Relaxed structures: K2NaAlF6

Biaxial strain was applied to K2NaAlF6 in the (111) plane. Positive strain is tensile. The atoms and the rest of the lattice relaxed, so that the only stress is the imposed one.

K2NaAlF6 (Fm-3m), relaxed in LDA (SIESTA):
{"group": "Fm-3m", "cell": {"a": 7.901}, "sites": [["Al", "4a", 0, 0, 0], ["F", "24e", 0, 0, 0.2279], ["K", "8c", 0.25, 0.25, 0.25], ["Na", "4b", 0, 0, 0.5]]}

K2NaAlF6 (Fm-3m), -0.75% biaxial strain in the (111) plane, relaxed in PBEsol (our DFT code):
{"group": "R-3m", "cell": {"a": 5.699, "c": 14.144}, "sites": [["Al", "3a", 0, 0, 0], ["F", "18h", 0.0331, 0.5165, 0.741], ["K", "6c", 0, 0, 0.25], ["Na", "3b", 0, 0, 0.5]]}

K2NaAlF6 (Fm-3m), -0.75% biaxial strain in the (111) plane, relaxed in LDA (SIESTA):
{"group": "R-3m", "cell": {"a": 5.545, "c": 13.771}, "sites": [["Al", "3a", 0, 0, 0], ["F", "18h", 0.028, 0.514, 0.7423], ["K", "6c", 0, 0, 0.2498], ["Na", "3b", 0, 0, 0.5]]}

K2NaAlF6 (Fm-3m), -1.5% biaxial strain in the (111) plane, relaxed in PBEsol (our DFT code):
{"group": "R-3m", "cell": {"a": 5.656, "c": 14.229}, "sites": [["Al", "3a", 0, 0, 0], ["F", "18h", 0.0315, 0.5158, 0.7407], ["K", "6c", 0, 0, 0.2502], ["Na", "3b", 0, 0, 0.5]]}

K2NaAlF6 (Fm-3m), -1.5% biaxial strain in the (111) plane, relaxed in LDA (SIESTA):
{"group": "R-3m", "cell": {"a": 5.503, "c": 13.861}, "sites": [["Al", "3a", 0, 0, 0], ["F", "18h", 0.0265, 0.5133, 0.7419], ["K", "6c", 0, 0, 0.2496], ["Na", "3b", 0, 0, 0.5]]}

K2NaAlF6 (Fm-3m), -2.25% biaxial strain in the (111) plane, relaxed in PBEsol (our DFT code):
{"group": "R-3m", "cell": {"a": 5.613, "c": 14.317}, "sites": [["Al", "3a", 0, 0, 0], ["F", "18h", 0.03, 0.515, 0.7403], ["K", "6c", 0, 0, 0.2503], ["Na", "3b", 0, 0, 0.5]]}

K2NaAlF6 (Fm-3m), -2.25% biaxial strain in the (111) plane, relaxed in r2SCAN (our DFT code):
{"group": "R-3m", "cell": {"a": 5.588, "c": 14.243}, "sites": [["Al", "3a", 0, 0, 0], ["F", "18h", 0.0298, 0.5149, 0.7404], ["K", "6c", 0, 0, 0.2496], ["Na", "3b", 0, 0, 0.5]]}

K2NaAlF6 (Fm-3m), -2.25% biaxial strain in the (111) plane, relaxed in LDA (SIESTA):
{"group": "R-3m", "cell": {"a": 5.461, "c": 13.954}, "sites": [["Al", "3a", 0, 0, 0], ["F", "18h", 0.025, 0.5125, 0.7415], ["K", "6c", 0, 0, 0.2494], ["Na", "3b", 0, 0, 0.5]]}

K2NaAlF6 (Fm-3m), -2.25% biaxial strain in the (111) plane, other dimensions held, relaxed in PBEsol (our DFT code):
{"group": "R-3m", "cell": {"a": 5.613, "c": 14.066}, "sites": [["Al", "3a", 0, 0, 0], ["F", "18h", 0.0302, 0.5151, 0.7412], ["K", "6c", 0, 0, 0.2499], ["Na", "3b", 0, 0, 0.5]]}

K2NaAlF6 (Fm-3m), -2.25% biaxial strain in the (111) plane, other dimensions held, relaxed in LDA (SIESTA):
{"group": "R-3m", "cell": {"a": 5.461, "c": 13.684}, "sites": [["Al", "3a", 0, 0, 0], ["F", "18h", 0.0255, 0.5127, 0.7424], ["K", "6c", 0, 0, 0.2494], ["Na", "3b", 0, 0, 0.5]]}
